Relaxed structures: ZrTiO4

Films of ZrTiO4 with (001) faces were cut to different thicknesses. Each has the bulk's composition, and bare surfaces. Indices refer to the conventional cell of the ordered crystal (P2/c). On the tetragonal axes of the simpler crystal in which Ti and Zr aren't told apart, (001) is of the type {001}. The in-plane lattice was held at the bulk's, and all atoms relaxed.

The (001) surface of ZrTiO4 (P2/c), 5.1 Å film, relaxed in PBEsol (VASP):
12
Lattice="5.4769 0 0 0 5.4942 0 0 0 16.542" pbc="T T F"
O 4.676 0.778 6.517
O 2.121 3.34 6.516
Zr 0.655 4.805 6.99
Ti 3.403 2.066 7.11
O 2.052 0.708 7.517
O 4.746 3.41 7.498
O 3.42 2.084 9.044
O 0.637 4.786 9.025
Ti 4.763 3.428 9.432
Zr 2.034 0.689 9.552
O 0.567 2.154 10.026
O 3.49 4.716 10.025

The (001) surface of ZrTiO4 (P2/c), 7.6 Å film, relaxed in PBEsol (VASP):
18
Lattice="5.4769 0 0 0 5.4942 0 0 0 19.0893" pbc="T T F"
O 4.76 0.708 6.508
O 2.231 3.286 6.506
Zr 0.635 4.831 6.994
Ti 3.431 2.085 7.111
O 2.139 0.647 7.461
O 4.861 3.317 7.538
O 3.384 2.194 9.067
O 0.557 4.85 9.051
Zr 2.016 0.726 9.545
Ti 4.755 3.449 9.545
O 0.649 2.194 10.022
O 3.476 4.85 10.038
O 1.894 0.647 11.628
O 4.649 3.317 11.552
Ti 0.602 2.085 11.978
Zr 3.398 4.831 12.095
O 4.75 0.708 12.581
O 1.802 3.286 12.583

The (001) surface of ZrTiO4 (P2/c), 10.2 Å film, relaxed in PBEsol (VASP):
24
Lattice="5.4769 0 0 0 5.4942 0 0 0 21.6366" pbc="T T F"
O 4.746 0.67 6.503
O 2.238 3.266 6.507
Zr 0.63 4.805 6.992
Ti 3.424 2.053 7.111
O 2.115 0.637 7.456
O 4.872 3.274 7.534
O 3.387 2.151 9.068
O 0.549 4.821 9.051
Zr 2.001 0.712 9.543
Ti 4.767 3.412 9.524
O 0.604 2.132 10.046
O 3.426 4.767 9.986
O 4.773 3.362 11.591
O 1.951 0.727 11.65
Ti 0.61 2.082 12.113
Zr 3.376 4.783 12.094
O 4.828 0.674 12.586
O 1.99 3.343 12.569
O 0.505 2.22 14.102
O 3.262 4.857 14.181
Ti 1.953 3.441 14.525
Zr 4.747 0.689 14.645
O 3.139 2.228 15.13
O 0.631 4.825 15.133

The (001) surface of ZrTiO4 (P2/c), 12.7 Å film, relaxed in PBEsol (VASP):
30
Lattice="5.4769 0 0 0 5.4942 0 0 0 24.1839" pbc="T T F"
O 4.731 0.698 6.497
O 2.218 3.289 6.514
Zr 0.617 4.827 6.99
Ti 3.414 2.072 7.109
O 2.1 0.66 7.455
O 4.852 3.303 7.532
O 0.531 4.847 9.048
O 3.402 2.144 9.067
Zr 1.998 0.723 9.541
Ti 4.761 3.429 9.523
O 0.619 2.164 10.042
O 3.399 4.757 9.982
O 4.777 3.39 11.591
O 1.945 0.742 11.652
Ti 0.622 2.103 12.092
Zr 3.361 4.779 12.092
O 4.777 0.742 12.532
O 1.945 3.39 12.593
O 0.626 2.164 14.142
O 3.323 4.757 14.202
Zr 4.723 0.723 14.643
Ti 1.961 3.429 14.66
O 3.32 2.144 15.117
O 0.713 4.847 15.136
O 4.622 0.66 16.729
O 1.869 3.303 16.652
Ti 3.307 2.072 17.075
Zr 0.627 4.827 17.194
O 1.991 0.698 17.687
O 4.504 3.289 17.67
